Relaxed structures: ZrTiS2Se2

In ZrTiS2Se2, a fraction x of the Zr atoms was replaced by Hf. Every composition used one cell of 12 atoms with 2 of these sites, and the atoms and the lattice relaxed.

ZrTiS2Se2 (P2/m), relaxed in r2SCAN+D3(BJ) (our DFT code):
{"group": "P2/m", "cell": {"a": 5.962, "b": 3.595, "c": 6.242, "beta": 90.63}, "sites": [["S", "2n", 0.2286, 0.5, 0.1576], ["Se", "2m", 0.2697, 0, 0.6827], ["Ti", "1a", 0, 0, 0], ["Zr", "1f", 0, 0.5, 0.5]]}

ZrTiS2Se2 (P2/m), relaxed in rVV10 (our DFT code):
{"group": "P2/m", "cell": {"a": 5.988, "b": 3.623, "c": 6.307, "beta": 90.78}, "sites": [["S", "2n", 0.2305, 0.5, 0.1587], ["Se", "2m", 0.2749, 0, 0.6832], ["Ti", "1a", 0, 0, 0], ["Zr", "1f", 0, 0.5, 0.5]]}

ZrTiS2Se2 (P2/m), relaxed in vdW-DF2 (VASP):
{"group": "P2/m", "cell": {"a": 6.228, "b": 3.715, "c": 6.452, "beta": 91.01}, "sites": [["S", "2n", 0.2198, 0.5, 0.1604], ["Se", "2m", 0.2639, 0, 0.683], ["Ti", "1a", 0, 0, 0], ["Zr", "1f", 0, 0.5, 0.5]]}

ZrTiS2Se2 (P2/m), relaxed in HSE06+D3(BJ) (our DFT code):
{"group": "P2/m", "cell": {"a": 5.741, "b": 3.539, "c": 6.143, "beta": 90.43}, "sites": [["S", "2n", 0.2385, 0.5, 0.1559], ["Se", "2m", 0.2803, 0, 0.6828], ["Ti", "1a", 0, 0, 0], ["Zr", "1f", 0, 0.5, 0.5]]}

ZrTiS2Se2 (P2/m), relaxed in rev-vdW-DF2 (CP2K):
{"group": "P2/m", "cell": {"a": 5.975, "b": 3.582, "c": 6.231, "beta": 90.79}, "sites": [["S", "2n", 0.2321, 0.5, 0.1582], ["Se", "2m", 0.2758, 0, 0.6836], ["Ti", "1a", 0, 0, 0], ["Zr", "1f", 0, 0.5, 0.5]]}

HfZrTi2S4Se4 (C2/m), relaxed in r2SCAN+D3(BJ) (our DFT code):
{"group": "C2/m", "cell": {"a": 11.947, "b": 7.177, "c": 8.571, "beta": 133.46}, "sites": [["Hf", "2d", 0, 0.5, 0.5], ["S", "4i", 0.2146, 0.5, 0.1576], ["S", "4i", 0.2165, 0, 0.1608], ["Se", "8j", 0.0435, 0.2518, 0.3185], ["Ti", "4e", 0.25, 0.25, 0], ["Zr", "2c", 0, 0, 0.5]]}

HfZrTi2S4Se4 (C2/m), relaxed in rVV10 (our DFT code):
{"group": "C2/m", "cell": {"a": 11.992, "b": 7.236, "c": 8.625, "beta": 133.17}, "sites": [["Hf", "2d", 0, 0.5, 0.5], ["S", "4i", 0.2142, 0.5, 0.1588], ["S", "4i", 0.2159, 0, 0.1615], ["Se", "8j", 0.0458, 0.2515, 0.3178], ["Ti", "4e", 0.25, 0.25, 0], ["Zr", "2c", 0, 0, 0.5]]}

HfZrTi2S4Se4 (C2/m), relaxed in vdW-DF2 (VASP):
{"group": "C2/m", "cell": {"a": 12.462, "b": 7.418, "c": 8.875, "beta": 133.55}, "sites": [["Hf", "2d", 0, 0.5, 0.5], ["S", "4i", 0.2202, 0.5, 0.1602], ["S", "4i", 0.2221, 0, 0.1633], ["Se", "8j", 0.0406, 0.2517, 0.3183], ["Ti", "4e", 0.25, 0.25, 0], ["Zr", "2c", 0, 0, 0.5]]}

HfZrTi2S4Se4 (C2/m), relaxed in HSE06+D3(BJ) (our DFT code):
{"group": "C2/m", "cell": {"a": 11.506, "b": 7.074, "c": 8.372, "beta": 132.91}, "sites": [["Hf", "2d", 0, 0.5, 0.5], ["S", "4i", 0.2089, 0.5, 0.156], ["S", "4i", 0.2102, 0, 0.1581], ["Se", "8j", 0.0486, 0.2511, 0.3179], ["Ti", "4e", 0.25, 0.25, 0], ["Zr", "2c", 0, 0, 0.5]]}

HfZrTi2S4Se4 (C2/m), relaxed in rev-vdW-DF2 (CP2K):
{"group": "C2/m", "cell": {"a": 11.965, "b": 7.154, "c": 8.558, "beta": 133.47}, "sites": [["Hf", "2d", 0, 0.5, 0.5], ["S", "4i", 0.2131, 0.5, 0.1583], ["S", "4i", 0.2157, 0, 0.1621], ["Se", "8j", 0.046, 0.2521, 0.3178], ["Ti", "4e", 0.25, 0.25, 0], ["Zr", "2c", 0, 0, 0.5]]}

HfTiS2Se2 (P2/m), relaxed in r2SCAN+D3(BJ) (our DFT code):
{"group": "P2/m", "cell": {"a": 5.984, "b": 3.582, "c": 6.203, "beta": 90.8}, "sites": [["Hf", "1f", 0, 0.5, 0.5], ["S", "2n", 0.2276, 0.5, 0.1608], ["Se", "2m", 0.2673, 0, 0.6804], ["Ti", "1a", 0, 0, 0]]}

HfTiS2Se2 (P2/m), relaxed in rVV10 (our DFT code):
{"group": "P2/m", "cell": {"a": 6.003, "b": 3.614, "c": 6.275, "beta": 90.94}, "sites": [["Hf", "1f", 0, 0.5, 0.5], ["S", "2n", 0.2297, 0.5, 0.1616], ["Se", "2m", 0.2727, 0, 0.6813], ["Ti", "1a", 0, 0, 0]]}

HfTiS2Se2 (P2/m), relaxed in vdW-DF2 (VASP):
{"group": "P2/m", "cell": {"a": 6.237, "b": 3.704, "c": 6.415, "beta": 91.14}, "sites": [["Hf", "1f", 0, 0.5, 0.5], ["S", "2n", 0.2191, 0.5, 0.1634], ["Se", "2m", 0.2618, 0, 0.6807], ["Ti", "1a", 0, 0, 0]]}

HfTiS2Se2 (P2/m), relaxed in HSE06+D3(BJ) (our DFT code):
{"group": "P2/m", "cell": {"a": 5.768, "b": 3.535, "c": 6.121, "beta": 90.56}, "sites": [["Hf", "1f", 0, 0.5, 0.5], ["S", "2n", 0.2372, 0.5, 0.1582], ["Se", "2m", 0.278, 0, 0.6813], ["Ti", "1a", 0, 0, 0]]}
